Relaxed structures: CoPd

Films of CoPd with (10-10) faces were cut to different thicknesses. Each has the bulk's composition, and bare surfaces. Indices refer to the conventional cell of the ordered crystal (P-3m1). The in-plane lattice was held at the bulk's, and all atoms relaxed.

CoPd (P-3m1), spin-polarized, relaxed in LDA (GPAW):
{"group": "P-3m1", "cell": {"a": 2.617, "c": 8.33}, "sites": [["Co", "2d", "1/3", "2/3", 0.3906], ["Pd", "2d", "1/3", "2/3", 0.8589]]}

The (10-10) surface of CoPd (P-3m1), 4.5 Å film, spin-polarized, relaxed in LDA (GPAW):
8
Lattice="2.6171 0 0 0 8.3303 0 0 0 16.0229" pbc="T T F"
Pd 1.309 7.406 6.534
Co 1.309 2.994 6.869
Pd 0 5.121 7.109
Co 0 1.081 7.229
Co 0 3.084 8.794
Pd 0 7.375 8.914
Co 1.309 1.171 9.154
Pd 1.309 5.09 9.488

The (10-10) surface of CoPd (P-3m1), 6.8 Å film, spin-polarized, relaxed in LDA (GPAW):
12
Lattice="2.6171 0 0 0 8.3303 0 0 0 18.2901" pbc="T T F"
Pd 1.309 7.486 6.475
Co 1.309 2.998 6.862
Pd 0 5.137 7.089
Co 0 1.131 7.346
Co 0 3.019 8.831
Pd 0 7.385 8.818
Co 1.309 1.146 9.459
Pd 1.309 5.111 9.472
Co 1.309 3.034 10.944
Pd 1.309 7.358 11.201
Co 0 1.167 11.429
Pd 0 5.01 11.815

The (10-10) surface of CoPd (P-3m1), 9.1 Å film, spin-polarized, relaxed in LDA (GPAW):
16
Lattice="2.6171 0 0 0 8.3303 0 0 0 20.5572" pbc="T T F"
Pd 1.309 7.569 6.453
Co 1.309 3.072 6.961
Pd 0 5.213 7.049
Co 0 1.182 7.403
Pd 0 7.399 8.781
Co 0 2.998 8.912
Pd 1.309 5.101 9.438
Co 1.309 1.133 9.528
Co 1.309 3.032 11.029
Pd 1.309 7.394 11.119
Co 0 1.167 11.645
Pd 0 5.096 11.776
Co 0 2.983 13.154
Pd 0 7.282 13.508
Co 1.309 1.093 13.596
Pd 1.309 4.927 14.105
